Relaxed structures: InAs

In InAs, one In atom in 18 was replaced by Ca, Y or Lu. All runs used one cell of 36 atoms, in which the atoms and the lattice relaxed.

InAs (started in P63mc), relaxed in SG4 (VASP):
{"group": "P3m1", "cell": {"a": 4.295, "c": 7.055}, "sites": [["As", "1b", "1/3", "2/3", 0.1253], ["As", "1c", "2/3", "1/3", 0.6252], ["In", "1b", "1/3", "2/3", 0.4994], ["In", "1c", "2/3", "1/3", 0.9993]]}

Ca substituting for In in InAs (P63mc), 1 in 18, relaxed in r2SCAN (our DFT code):
{"group": "R3m", "cell": {"a": 12.983, "c": 21.337}, "sites": [["As", "3a", 0, 0, 0.0205], ["As", "3a", 0, 0, 0.3474], ["As", "3a", 0, 0, 0.6816], ["As", "9b", 0.2163, 0.4326, 0.5098], ["As", "9b", 0.2213, 0.4426, 0.8498], ["As", "9b", 0.2221, 0.111, 0.5136], ["As", "18c", 0.0025, 0.3354, 0.6798], ["Ca", "3a", 0, 0, 0.8886], ["In", "3a", 0, 0, 0.2222], ["In", "3a", 0, 0, 0.5566], ["In", "9b", 0.2199, 0.4397, 0.3875], ["In", "9b", 0.2207, 0.1103, 0.059], ["In", "9b", 0.2219, 0.4439, 0.0554], ["In", "18c", 0.0014, 0.3363, 0.2219]]}

Ca substituting for In in InAs (P63mc), 1 in 18, relaxed in PBEsol (our DFT code):
{"group": "R3m", "cell": {"a": 12.927, "c": 21.278}, "sites": [["As", "3a", 0, 0, 0.0201], ["As", "3a", 0, 0, 0.3473], ["As", "3a", 0, 0, 0.6816], ["As", "9b", 0.2165, 0.433, 0.5096], ["As", "9b", 0.2213, 0.4426, 0.8499], ["As", "9b", 0.222, 0.111, 0.5136], ["As", "18c", 0.0028, 0.3357, 0.6798], ["Ca", "3a", 0, 0, 0.8887], ["In", "3a", 0, 0, 0.2223], ["In", "3a", 0, 0, 0.5568], ["In", "9b", 0.2197, 0.4394, 0.3872], ["In", "9b", 0.2206, 0.1103, 0.0592], ["In", "9b", 0.222, 0.444, 0.0554], ["In", "18c", 0.0012, 0.3363, 0.222]]}

Ca substituting for In in InAs (P63mc), 1 in 18, relaxed in SG4 (VASP):
{"group": "R3m", "cell": {"a": 12.924, "c": 21.215}, "sites": [["As", "3a", 0, 0, 0.0209], ["As", "3a", 0, 0, 0.3473], ["As", "3a", 0, 0, 0.6816], ["As", "9b", 0.2167, 0.4334, 0.5094], ["As", "9b", 0.2211, 0.4423, 0.8504], ["As", "9b", 0.222, 0.111, 0.5136], ["As", "18c", 0.003, 0.3359, 0.6798], ["Ca", "3a", 0, 0, 0.8891], ["In", "3a", 0, 0, 0.222], ["In", "3a", 0, 0, 0.5566], ["In", "9b", 0.2197, 0.4395, 0.3868], ["In", "9b", 0.2208, 0.1104, 0.0595], ["In", "9b", 0.222, 0.4439, 0.0553], ["In", "18c", 0.0014, 0.3367, 0.2218]]}

Ca substituting for In in InAs (P63mc), 1 in 18, relaxed in r2SCAN+rVV10 (our DFT code):
{"group": "R3m", "cell": {"a": 12.922, "c": 21.255}, "sites": [["As", "3a", 0, 0, 0.0205], ["As", "3a", 0, 0, 0.3474], ["As", "3a", 0, 0, 0.6814], ["As", "9b", 0.2164, 0.4328, 0.5096], ["As", "9b", 0.2213, 0.4426, 0.8499], ["As", "9b", 0.2222, 0.1111, 0.5136], ["As", "18c", 0.0026, 0.3356, 0.6798], ["Ca", "3a", 0, 0, 0.8887], ["In", "3a", 0, 0, 0.2223], ["In", "3a", 0, 0, 0.5565], ["In", "9b", 0.2199, 0.4398, 0.3873], ["In", "9b", 0.2208, 0.1104, 0.0592], ["In", "9b", 0.2219, 0.4439, 0.0554], ["In", "18c", 0.0013, 0.3363, 0.222]]}

Ca substituting for In in InAs (P63mc), 1 in 18, relaxed in HSE06 (our DFT code):
{"group": "R3m", "cell": {"a": 12.982, "c": 21.368}, "sites": [["As", "3a", 0, 0, 0.0213], ["As", "3a", 0, 0, 0.3472], ["As", "3a", 0, 0, 0.6812], ["As", "9b", 0.2162, 0.4323, 0.5096], ["As", "9b", 0.2212, 0.4424, 0.8499], ["As", "9b", 0.2221, 0.111, 0.5135], ["As", "18c", 0.0025, 0.3354, 0.6797], ["Ca", "3a", 0, 0, 0.8893], ["In", "3a", 0, 0, 0.2221], ["In", "3a", 0, 0, 0.5564], ["In", "9b", 0.2199, 0.4399, 0.3874], ["In", "9b", 0.221, 0.1105, 0.0592], ["In", "9b", 0.222, 0.4439, 0.0554], ["In", "18c", 0.0015, 0.3364, 0.2219]]}

Y substituting for In in InAs (P63mc), 1 in 18, relaxed in r2SCAN (our DFT code):
{"group": "R3m", "cell": {"a": 12.984, "c": 21.301}, "sites": [["As", "3a", 0, 0, 0.0181], ["As", "3a", 0, 0, 0.3471], ["As", "3a", 0, 0, 0.6819], ["As", "9b", 0.2176, 0.4353, 0.5115], ["As", "9b", 0.2215, 0.1108, 0.5138], ["As", "9b", 0.2217, 0.4434, 0.8487], ["As", "18c", 0.0001, 0.3321, 0.0135], ["In", "3a", 0, 0, 0.2221], ["In", "3a", 0, 0, 0.5568], ["In", "9b", 0.2206, 0.4412, 0.3875], ["In", "9b", 0.222, 0.4439, 0.7244], ["In", "9b", 0.2221, 0.1111, 0.3888], ["In", "18c", 0.0022, 0.3346, 0.2222], ["Y", "3a", 0, 0, 0.8882]]}

Y substituting for In in InAs (P63mc), 1 in 18, relaxed in PBEsol (our DFT code):
{"group": "R3m", "cell": {"a": 12.937, "c": 21.257}, "sites": [["As", "3a", 0, 0, 0.0181], ["As", "3a", 0, 0, 0.3471], ["As", "3a", 0, 0, 0.6818], ["As", "9b", 0.218, 0.4359, 0.5113], ["As", "9b", 0.2215, 0.1108, 0.5136], ["As", "9b", 0.2217, 0.4433, 0.8487], ["As", "18c", 0.0001, 0.332, 0.0134], ["In", "3a", 0, 0, 0.2222], ["In", "3a", 0, 0, 0.557], ["In", "9b", 0.2206, 0.4412, 0.3874], ["In", "9b", 0.222, 0.444, 0.7246], ["In", "9b", 0.2222, 0.1111, 0.3888], ["In", "18c", 0.002, 0.3348, 0.2223], ["Y", "3a", 0, 0, 0.8885]]}

Y substituting for In in InAs (P63mc), 1 in 18, relaxed in SG4 (VASP):
{"group": "R3m", "cell": {"a": 12.932, "c": 21.215}, "sites": [["As", "3a", 0, 0, 0.0181], ["As", "3a", 0, 0, 0.3471], ["As", "3a", 0, 0, 0.682], ["As", "9b", 0.2179, 0.4357, 0.5113], ["As", "9b", 0.2214, 0.1107, 0.5137], ["As", "9b", 0.2217, 0.4433, 0.8488], ["As", "18c", 0.0002, 0.3319, 0.0135], ["In", "3a", 0, 0, 0.2221], ["In", "3a", 0, 0, 0.5571], ["In", "9b", 0.2206, 0.4411, 0.3873], ["In", "9b", 0.222, 0.4439, 0.7245], ["In", "9b", 0.2221, 0.111, 0.3888], ["In", "18c", 0.0021, 0.3347, 0.2223], ["Y", "3a", 0, 0, 0.8884]]}

Y substituting for In in InAs (P63mc), 1 in 18, relaxed in r2SCAN+rVV10 (our DFT code):
{"group": "R3m", "cell": {"a": 12.925, "c": 21.216}, "sites": [["As", "3a", 0, 0, 0.0181], ["As", "3a", 0, 0, 0.3471], ["As", "3a", 0, 0, 0.6818], ["As", "9b", 0.2175, 0.4351, 0.5113], ["As", "9b", 0.2216, 0.1108, 0.5137], ["As", "9b", 0.2217, 0.4434, 0.8487], ["As", "18c", 0.0002, 0.332, 0.0135], ["In", "3a", 0, 0, 0.2222], ["In", "3a", 0, 0, 0.5568], ["In", "9b", 0.2206, 0.4412, 0.3874], ["In", "9b", 0.222, 0.4439, 0.7245], ["In", "9b", 0.2221, 0.1111, 0.3889], ["In", "18c", 0.0021, 0.3346, 0.2223], ["Y", "3a", 0, 0, 0.8881]]}

Y substituting for In in InAs (P63mc), 1 in 18, relaxed in HSE06 (our DFT code):
{"group": "R3m", "cell": {"a": 12.989, "c": 21.297}, "sites": [["As", "3a", 0, 0, 0.0186], ["As", "3a", 0, 0, 0.3471], ["As", "3a", 0, 0, 0.6818], ["As", "9b", 0.2175, 0.435, 0.5115], ["As", "9b", 0.2216, 0.1108, 0.5138], ["As", "9b", 0.2217, 0.4434, 0.8487], ["As", "18c", 0.0002, 0.3322, 0.0136], ["In", "3a", 0, 0, 0.222], ["In", "3a", 0, 0, 0.5566], ["In", "9b", 0.2207, 0.4414, 0.3875], ["In", "9b", 0.2219, 0.4437, 0.7243], ["In", "9b", 0.2221, 0.1111, 0.3888], ["In", "18c", 0.0022, 0.3346, 0.2222], ["Y", "3a", 0, 0, 0.8883]]}

Y substituting for In in InAs (P63mc), 1 in 18, relaxed in CAM-B3LYP (our DFT code):
{"group": "R3m", "cell": {"a": 12.964, "c": 21.287}, "sites": [["As", "3a", 0, 0, 0.019], ["As", "3a", 0, 0, 0.3472], ["As", "3a", 0, 0, 0.6814], ["As", "9b", 0.2173, 0.4346, 0.5114], ["As", "9b", 0.2217, 0.4434, 0.8486], ["As", "9b", 0.2217, 0.1109, 0.5137], ["As", "18c", 0.0001, 0.3323, 0.0135], ["In", "3a", 0, 0, 0.2222], ["In", "3a", 0, 0, 0.5564], ["In", "9b", 0.2208, 0.4415, 0.3875], ["In", "9b", 0.2218, 0.4436, 0.7244], ["In", "9b", 0.2222, 0.1111, 0.3888], ["In", "18c", 0.0023, 0.3346, 0.2222], ["Y", "3a", 0, 0, 0.8885]]}

Lu substituting for In in InAs (P63mc), 1 in 18, relaxed in r2SCAN (our DFT code):
{"group": "R3m", "cell": {"a": 12.965, "c": 21.272}, "sites": [["As", "3a", 0, 0, 0.016], ["As", "3a", 0, 0, 0.3471], ["As", "3a", 0, 0, 0.6816], ["As", "9b", 0.2196, 0.4392, 0.5125], ["As", "9b", 0.2217, 0.1108, 0.5137], ["As", "9b", 0.2219, 0.4437, 0.8482], ["As", "18c", 0, 0.3325, 0.0136], ["In", "3a", 0, 0, 0.2222], ["In", "3a", 0, 0, 0.5566], ["In", "9b", 0.221, 0.4421, 0.3882], ["In", "9b", 0.2222, 0.1111, 0.3888], ["In", "9b", 0.2222, 0.4444, 0.7237], ["In", "18c", 0.0016, 0.3344, 0.2222], ["Lu", "3a", 0, 0, 0.8884]]}

Lu substituting for In in InAs (P63mc), 1 in 18, relaxed in PBEsol (our DFT code):
{"group": "R3m", "cell": {"a": 12.921, "c": 21.232}, "sites": [["As", "3a", 0, 0, 0.016], ["As", "3a", 0, 0, 0.3471], ["As", "3a", 0, 0, 0.6815], ["As", "9b", 0.2198, 0.4395, 0.5123], ["As", "9b", 0.2217, 0.1108, 0.5136], ["As", "9b", 0.2218, 0.4436, 0.8482], ["As", "18c", 0, 0.3323, 0.0135], ["In", "3a", 0, 0, 0.2223], ["In", "3a", 0, 0, 0.5568], ["In", "9b", 0.221, 0.442, 0.3881], ["In", "9b", 0.2222, 0.4444, 0.7239], ["In", "9b", 0.2222, 0.4444, 0.0555], ["In", "18c", 0.0015, 0.3345, 0.2223], ["Lu", "3a", 0, 0, 0.8886]]}

Lu substituting for In in InAs (P63mc), 1 in 18, relaxed in SG4 (VASP):
{"group": "R3m", "cell": {"a": 12.917, "c": 21.195}, "sites": [["As", "3a", 0, 0, 0.0162], ["As", "3a", 0, 0, 0.3471], ["As", "3a", 0, 0, 0.6817], ["As", "9b", 0.2195, 0.4389, 0.5122], ["As", "9b", 0.2216, 0.1108, 0.5137], ["As", "9b", 0.2218, 0.4436, 0.8483], ["As", "18c", 0.0001, 0.3323, 0.0136], ["In", "3a", 0, 0, 0.2222], ["In", "3a", 0, 0, 0.5569], ["In", "9b", 0.2209, 0.4419, 0.3879], ["In", "9b", 0.2222, 0.4443, 0.7239], ["In", "9b", 0.2222, 0.1111, 0.3888], ["In", "18c", 0.0016, 0.3345, 0.2223], ["Lu", "3a", 0, 0, 0.8885]]}

Lu substituting for In in InAs (P63mc), 1 in 18, relaxed in r2SCAN+rVV10 (our DFT code):
{"group": "R3m", "cell": {"a": 12.906, "c": 21.187}, "sites": [["As", "3a", 0, 0, 0.0159], ["As", "3a", 0, 0, 0.3471], ["As", "3a", 0, 0, 0.6816], ["As", "9b", 0.2195, 0.4391, 0.5124], ["As", "9b", 0.2217, 0.1108, 0.5137], ["As", "9b", 0.2219, 0.4437, 0.8482], ["As", "18c", 0, 0.3324, 0.0136], ["In", "3a", 0, 0, 0.2222], ["In", "3a", 0, 0, 0.5567], ["In", "9b", 0.221, 0.442, 0.3881], ["In", "9b", 0.2222, 0.1111, 0.3888], ["In", "9b", 0.2222, 0.4444, 0.7238], ["In", "18c", 0.0016, 0.3344, 0.2223], ["Lu", "3a", 0, 0, 0.8883]]}

Lu substituting for In in InAs (P63mc), 1 in 18, relaxed in HSE06 (our DFT code):
{"group": "R3m", "cell": {"a": 12.974, "c": 21.277}, "sites": [["As", "3a", 0, 0, 0.017], ["As", "3a", 0, 0, 0.3471], ["As", "3a", 0, 0, 0.6815], ["As", "9b", 0.219, 0.4379, 0.5122], ["As", "9b", 0.2217, 0.1108, 0.5138], ["As", "9b", 0.2218, 0.4436, 0.8483], ["As", "18c", 0.0001, 0.3325, 0.0136], ["In", "3a", 0, 0, 0.2221], ["In", "3a", 0, 0, 0.5565], ["In", "9b", 0.221, 0.442, 0.388], ["In", "9b", 0.222, 0.4441, 0.7239], ["In", "9b", 0.2221, 0.1111, 0.3888], ["In", "18c", 0.0017, 0.3344, 0.2222], ["Lu", "3a", 0, 0, 0.8884]]}

Lu substituting for In in InAs (P63mc), 1 in 18, relaxed in CAM-B3LYP (our DFT code):
{"group": "R3m", "cell": {"a": 12.948, "c": 21.264}, "sites": [["As", "3a", 0, 0, 0.0173], ["As", "3a", 0, 0, 0.3471], ["As", "3a", 0, 0, 0.6812], ["As", "9b", 0.2188, 0.4377, 0.5121], ["As", "9b", 0.2218, 0.1109, 0.5137], ["As", "9b", 0.2218, 0.4437, 0.8482], ["As", "18c", 0.0001, 0.3326, 0.0136], ["In", "3a", 0, 0, 0.2222], ["In", "3a", 0, 0, 0.5563], ["In", "9b", 0.2211, 0.4422, 0.388], ["In", "9b", 0.222, 0.4439, 0.7239], ["In", "9b", 0.2222, 0.1111, 0.3888], ["In", "18c", 0.0018, 0.3344, 0.2222], ["Lu", "3a", 0, 0, 0.8886]]}
